Relaxed structures: AlSeI

In AlSeI, every Al atom was replaced by Ga or In. Each began in the structure of AlSeI, and the atoms and the lattice relaxed within its symmetry.

AlSeI (C2/m), relaxed in HSE06+D3 (VASP):
{"group": "C2/m", "cell": {"a": 15.168, "b": 3.906, "c": 7.266, "beta": 108.12}, "sites": [["Al", "4i", 0.1801, 0, 0.0571], ["I", "4i", 0.1062, 0, 0.3154], ["Se", "4i", 0.1506, 0.5, 0.8434]]}

AlSeI (C2/m), relaxed in vdW-DF3-opt1 (Quantum ESPRESSO):
{"group": "C2/m", "cell": {"a": 14.844, "b": 3.906, "c": 7.054, "beta": 114.02}, "sites": [["Al", "4i", 0.1771, 0, 0.0505], ["I", "4i", 0.1085, 0, 0.3194], ["Se", "4i", 0.1415, 0.5, 0.8192]]}

AlSeI (C2/m), relaxed in LDA (CP2K):
{"group": "C2/m", "cell": {"a": 14.609, "b": 3.863, "c": 6.977, "beta": 112.7}, "sites": [["Al", "4i", 0.1762, 0, 0.0496], ["I", "4i", 0.1056, 0, 0.3201], ["Se", "4i", 0.143, 0.5, 0.8202]]}

GaSeI (C2/m), relaxed in rVV10 (our DFT code):
{"group": "C2/m", "cell": {"a": 15.148, "b": 3.99, "c": 7.016, "beta": 115.56}, "sites": [["Ga", "4i", 0.1779, 0, 0.0595], ["I", "4i", 0.1093, 0, 0.3331], ["Se", "4i", 0.1381, 0.5, 0.8161]]}

GaSeI (C2/m), relaxed in vdW-DF3-opt1 (Quantum ESPRESSO):
{"group": "C2/m", "cell": {"a": 14.956, "b": 3.919, "c": 6.928, "beta": 115.91}, "sites": [["Ga", "4i", 0.1786, 0, 0.0594], ["I", "4i", 0.1097, 0, 0.3313], ["Se", "4i", 0.1377, 0.5, 0.8148]]}

GaSeI (C2/m), relaxed in LDA (CP2K):
{"group": "C2/m", "cell": {"a": 14.745, "b": 3.881, "c": 6.855, "beta": 114.77}, "sites": [["Ga", "4i", 0.1777, 0, 0.0589], ["I", "4i", 0.1074, 0, 0.333], ["Se", "4i", 0.1391, 0.5, 0.8169]]}

InSeI (C2/m), relaxed in vdW-DF3-opt1 (Quantum ESPRESSO) (doubtful: it relaxed to a cell whose proportions differ from the given one's by over 8%):
{"group": "C2/m", "cell": {"a": 14.67, "b": 4.177, "c": 7.191, "beta": 114.66}, "sites": [["I", "4i", 0.1108, 0, 0.8813], ["In", "4i", 0.1724, 0, 0.2918], ["Se", "4i", 0.1293, 0.5, 0.4677]]}

GaSeI (C2/m), held on the lattice of AlSeI, relaxed in HSE06+D3 (VASP):
{"group": "C2/m", "cell": {"a": 15.142, "b": 3.903, "c": 7.261, "beta": 108.18}, "sites": [["Ga", "4i", 0.1788, 0, 0.0626], ["I", "4i", 0.1057, 0, 0.325], ["Se", "4i", 0.1492, 0.5, 0.8437]]}

GaSeI (C2/m), held on the lattice of AlSeI, relaxed in rVV10 (our DFT code):
{"group": "C2/m", "cell": {"a": 14.996, "b": 3.958, "c": 7.089, "beta": 113.38}, "sites": [["Ga", "4i", 0.1771, 0, 0.0608], ["I", "4i", 0.1077, 0, 0.3352], ["Se", "4i", 0.1395, 0.5, 0.822]]}

GaSeI (C2/m), held on the lattice of AlSeI, relaxed in r2SCAN+D3(BJ) (our DFT code):
{"group": "C2/m", "cell": {"a": 14.962, "b": 3.913, "c": 7.129, "beta": 111.73}, "sites": [["Ga", "4i", 0.1778, 0, 0.0583], ["I", "4i", 0.1072, 0, 0.3243], ["Se", "4i", 0.1444, 0.5, 0.8313]]}

GaSeI (C2/m), held on the lattice of AlSeI, relaxed in vdW-DF3-opt1 (Quantum ESPRESSO):
{"group": "C2/m", "cell": {"a": 14.847, "b": 3.906, "c": 7.056, "beta": 114.11}, "sites": [["Ga", "4i", 0.1775, 0, 0.0586], ["I", "4i", 0.1084, 0, 0.3292], ["Se", "4i", 0.1393, 0.5, 0.8208]]}

GaSeI (C2/m), held on the lattice of AlSeI, relaxed in LDA (CP2K):
{"group": "C2/m", "cell": {"a": 14.604, "b": 3.863, "c": 6.975, "beta": 112.66}, "sites": [["Ga", "4i", 0.1768, 0, 0.0589], ["I", "4i", 0.1055, 0, 0.332], ["Se", "4i", 0.1407, 0.5, 0.8234]]}
